Relaxed structures: Pb6S3SeTe2

In Pb6S3SeTe2, every Pb atom was replaced by Cd, Sn or Hg. Each began in the structure of Pb6S3SeTe2, and the atoms and the lattice relaxed within its symmetry.

Pb6S3SeTe2 (C2/m), relaxed in PBEsol:
{"group": "C2/m", "cell": {"a": 14.32, "b": 4.324, "c": 12.233, "beta": 115.19}, "sites": [["Pb", "4i", 0.0141, 0.5, 0.2558], ["Pb", "4i", 0.1545, 0, 0.0878], ["Pb", "4i", 0.1683, 0, 0.5758], ["S", "2b", 0, 0.5, 0], ["S", "4i", 0.1728, 0, 0.3378], ["Se", "2d", 0, 0.5, 0.5], ["Te", "4i", 0.1646, 0, 0.8337]]}

Cd6S3SeTe2 (C2/m), unstable to distortion according to a learned potential, relaxed in r2SCAN:
{"group": "C2/m", "cell": {"a": 13.453, "b": 4.018, "c": 11.443, "beta": 115.12}, "sites": [["Cd", "4i", 0.0161, 0.5, 0.2591], ["Cd", "4i", 0.1533, 0, 0.0857], ["Cd", "4i", 0.1641, 0, 0.5721], ["S", "2b", 0, 0.5, 0], ["S", "4i", 0.1662, 0, 0.3383], ["Se", "2d", 0, 0.5, 0.5], ["Te", "4i", 0.1674, 0, 0.8288]]}

Sn6S3SeTe2 (C2/m), relaxed in PBEsol:
{"group": "C2/m", "cell": {"a": 13.89, "b": 4.223, "c": 11.918, "beta": 114.98}, "sites": [["S", "2b", 0, 0.5, 0], ["S", "4i", 0.174, 0, 0.3388], ["Se", "2d", 0, 0.5, 0.5], ["Sn", "4i", 0.0147, 0.5, 0.2561], ["Sn", "4i", 0.1537, 0, 0.0879], ["Sn", "4i", 0.1689, 0, 0.5752], ["Te", "4i", 0.1645, 0, 0.8338]]}

Sn6S3SeTe2 (C2/m), relaxed in r2SCAN:
{"group": "C2/m", "cell": {"a": 14.058, "b": 4.273, "c": 12.086, "beta": 114.76}, "sites": [["S", "2b", 0, 0.5, 0], ["S", "4i", 0.1739, 0, 0.3435], ["Se", "2d", 0, 0.5, 0.5], ["Sn", "4i", 0.0132, 0.5, 0.2575], ["Sn", "4i", 0.1532, 0, 0.0844], ["Sn", "4i", 0.1695, 0, 0.5733], ["Te", "4i", 0.1641, 0, 0.8347]]}

Hg6S3SeTe2 (C2/m), unstable to distortion according to a learned potential, relaxed in r2SCAN:
{"group": "C2/m", "cell": {"a": 13.691, "b": 4.041, "c": 11.648, "beta": 116.03}, "sites": [["Hg", "4i", 0.0125, 0.5, 0.2609], ["Hg", "4i", 0.1519, 0, 0.085], ["Hg", "4i", 0.1641, 0, 0.5708], ["S", "2b", 0, 0.5, 0], ["S", "4i", 0.1585, 0, 0.3428], ["Se", "2d", 0, 0.5, 0.5], ["Te", "4i", 0.173, 0, 0.8228]]}

Hg6S3SeTe2 (C2/m), held on the lattice of Pb6S3SeTe2, relaxed in PBEsol:
{"group": "C2/m", "cell": {"a": 14.319, "b": 4.324, "c": 12.234, "beta": 115.2}, "sites": [["Hg", "4i", 0.0166, 0.5, 0.7397], ["Hg", "4i", 0.1365, 0, 0.1176], ["Hg", "4i", 0.1393, 0, 0.5465], ["S", "2b", 0, 0.5, 0], ["S", "4i", 0.1005, 0, 0.3209], ["Se", "2d", 0, 0.5, 0.5], ["Te", "4i", 0.2026, 0, 0.7961]]}
